Relaxed structures: K3ZnF6

In K3ZnF6, every K atom was replaced by Na, Rb or Cs. Each began in the structure of K3ZnF6, and the atoms and the lattice relaxed within its symmetry.

K3ZnF6 (P-1), relaxed in PBEsol (our DFT code):
{"group": "P-1", "cell": {"a": 5.982, "b": 6.051, "c": 6.212, "alpha": 61.89, "beta": 61.39, "gamma": 60.5}, "sites": [["F", "2i", 0.2289, 0.3305, 0.6683], ["F", "2i", 0.2357, 0.7906, 0.6441], ["F", "2i", 0.3832, 0.6904, 0.1945], ["K", "1a", 0, 0, 0], ["K", "2i", 0.2441, 0.252, 0.2715], ["Zn", "1h", 0.5, 0.5, 0.5]]}

K3ZnF6 (P-1), relaxed in vdW-DF3-opt1 (Quantum ESPRESSO):
{"group": "P-1", "cell": {"a": 5.879, "b": 5.921, "c": 6.241, "alpha": 90.88, "beta": 118.0, "gamma": 119.06}, "sites": [["F", "2i", 0.0999, 0.7857, 0.342], ["F", "2i", 0.1287, 0.3396, 0.3471], ["F", "2i", 0.4247, 0.7232, 0.8074], ["K", "1a", 0, 0, 0], ["K", "2i", 0.4806, 0.2388, 0.7319], ["Zn", "1g", 0, 0.5, 0.5]]}

K3ZnF6 (P-1), relaxed in vdW-DF-C09 (SIESTA):
{"group": "P-1", "cell": {"a": 5.924, "b": 5.935, "c": 6.297, "alpha": 90.57, "beta": 117.8, "gamma": 119.53}, "sites": [["F", "2i", 0.1064, 0.7877, 0.3418], ["F", "2i", 0.1261, 0.3334, 0.3483], ["F", "2i", 0.425, 0.7221, 0.8073], ["K", "1a", 0, 0, 0], ["K", "2i", 0.4793, 0.2377, 0.7316], ["Zn", "1g", 0, 0.5, 0.5]]}

Na3ZnF6 (C2/m), relaxed in r2SCAN (our DFT code):
{"group": "C2/m", "cell": {"a": 9.59, "b": 5.611, "c": 5.588, "beta": 123.59}, "sites": [["F", "4i", 0.224, 0.5, 0.8526], ["F", "8j", 0.0716, 0.2598, 0.344], ["Na", "2a", 0, 0, 0], ["Na", "4i", 0.2465, 0, 0.7164], ["Zn", "2d", 0, 0.5, 0.5]]}

Rb3ZnF6 (P-1), relaxed in r2SCAN (our DFT code):
{"group": "P-1", "cell": {"a": 6.22, "b": 6.234, "c": 6.433, "alpha": 61.91, "beta": 61.77, "gamma": 60.53}, "sites": [["F", "2i", 0.247, 0.3265, 0.6703], ["F", "2i", 0.2526, 0.7712, 0.6528], ["F", "2i", 0.3668, 0.6937, 0.2184], ["Rb", "1a", 0, 0, 0], ["Rb", "2i", 0.251, 0.2466, 0.2644], ["Zn", "1h", 0.5, 0.5, 0.5]]}

Rb3ZnF6 (P-1), relaxed in HSE06 (our DFT code) (doubtful: this method may have relaxed the cell to another structure than the given one):
{"group": "P-1", "cell": {"a": 6.152, "b": 6.288, "c": 6.549, "alpha": 93.17, "beta": 117.54, "gamma": 117.33}, "sites": [["F", "2i", 0.0547, 0.7646, 0.3334], ["F", "2i", 0.127, 0.3646, 0.3529], ["F", "2i", 0.4123, 0.736, 0.7867], ["Rb", "1a", 0, 0, 0], ["Rb", "2i", 0.4763, 0.2335, 0.7341], ["Zn", "1g", 0, 0.5, 0.5]]}

Cs3ZnF6 (P-1), relaxed in vdW-DF3-opt1 (Quantum ESPRESSO):
{"group": "P-1", "cell": {"a": 6.445, "b": 6.473, "c": 6.574, "alpha": 61.46, "beta": 61.2, "gamma": 60.65}, "sites": [["Cs", "1a", 0, 0, 0], ["Cs", "2i", 0.2473, 0.252, 0.2559], ["F", "2i", 0.2518, 0.7275, 0.3278], ["F", "2i", 0.2961, 0.6601, 0.757], ["F", "2i", 0.318, 0.2612, 0.6835], ["Zn", "1h", 0.5, 0.5, 0.5]]}

Cs3ZnF6 (P-1), relaxed in HSE06 (our DFT code) (doubtful: this method may have relaxed the cell to another structure than the given one):
{"group": "P-1", "cell": {"a": 6.539, "b": 6.586, "c": 6.71, "alpha": 91.93, "beta": 118.0, "gamma": 118.45}, "sites": [["Cs", "1a", 0, 0, 0], ["Cs", "2i", 0.4986, 0.7455, 0.2572], ["F", "2i", 0.0103, 0.2728, 0.3326], ["F", "2i", 0.046, 0.3456, 0.7584], ["F", "2i", 0.4173, 0.7304, 0.6764], ["Zn", "1g", 0, 0.5, 0.5]]}

Rb3ZnF6 (P-1), held on the lattice of K3ZnF6, relaxed in PBEsol (our DFT code):
{"group": "P-1", "cell": {"a": 5.978, "b": 6.056, "c": 6.203, "alpha": 61.95, "beta": 61.45, "gamma": 60.59}, "sites": [["F", "2i", 0.2378, 0.3253, 0.6774], ["F", "2i", 0.2454, 0.7795, 0.6539], ["F", "2i", 0.3649, 0.6941, 0.2108], ["Rb", "1a", 0, 0, 0], ["Rb", "2i", 0.2512, 0.2472, 0.261], ["Zn", "1h", 0.5, 0.5, 0.5]]}

Rb3ZnF6 (P-1), held on the lattice of K3ZnF6, relaxed in r2SCAN (our DFT code):
{"group": "P-1", "cell": {"a": 5.964, "b": 6.025, "c": 6.203, "alpha": 62.23, "beta": 61.78, "gamma": 60.6}, "sites": [["F", "2i", 0.2412, 0.3237, 0.6772], ["F", "2i", 0.2469, 0.779, 0.6529], ["F", "2i", 0.3631, 0.692, 0.2144], ["Rb", "1a", 0, 0, 0], ["Rb", "2i", 0.2536, 0.2459, 0.2579], ["Zn", "1h", 0.5, 0.5, 0.5]]}

Rb3ZnF6 (P-1), held on the lattice of K3ZnF6, relaxed in HSE06 (our DFT code) (doubtful: this method may have relaxed the cell to another structure than the given one):
{"group": "P-1", "cell": {"a": 5.868, "b": 6.073, "c": 6.296, "alpha": 93.4, "beta": 116.86, "gamma": 117.14}, "sites": [["F", "2i", 0.0557, 0.765, 0.3274], ["F", "2i", 0.1356, 0.3606, 0.3522], ["F", "2i", 0.4178, 0.7409, 0.7902], ["Rb", "1a", 0, 0, 0], ["Rb", "2i", 0.4823, 0.2356, 0.739], ["Zn", "1g", 0, 0.5, 0.5]]}

Rb3ZnF6 (P-1), held on the lattice of K3ZnF6, relaxed in vdW-DF-C09 (SIESTA):
{"group": "P-1", "cell": {"a": 5.921, "b": 5.935, "c": 6.295, "alpha": 90.57, "beta": 117.79, "gamma": 119.47}, "sites": [["F", "2i", 0.091, 0.7767, 0.3357], ["F", "2i", 0.1105, 0.3284, 0.3417], ["F", "2i", 0.4246, 0.7202, 0.7921], ["Rb", "1a", 0, 0, 0], ["Rb", "2i", 0.4843, 0.2416, 0.7416], ["Zn", "1g", 0, 0.5, 0.5]]}
